Relaxed structures: Cd2HgZnTe4

In Cd2HgZnTe4, every Te atom was replaced by S or Se. Each began in the structure of Cd2HgZnTe4, and the atoms and the lattice relaxed within its symmetry.

Cd2HgZnTe4 (P-4m2), relaxed in LDA (Quantum ESPRESSO):
{"group": "P-4m2", "cell": {"a": 4.471, "c": 12.662}, "sites": [["Cd", "2f", 0.5, 0.5, 0.2599], ["Hg", "1a", 0, 0, 0], ["Te", "2g", 0, 0.5, 0.3898], ["Te", "2g", 0, 0.5, 0.8691], ["Zn", "1d", 0, 0, 0.5]]}

Cd2HgZnS4 (P-4m2), relaxed in LDA (Quantum ESPRESSO):
{"group": "P-4m2", "cell": {"a": 3.983, "c": 11.433}, "sites": [["Cd", "2f", 0.5, 0.5, 0.2635], ["Hg", "1a", 0, 0, 0], ["S", "2g", 0, 0.5, 0.3943], ["S", "2g", 0, 0.5, 0.8665], ["Zn", "1d", 0, 0, 0.5]]}
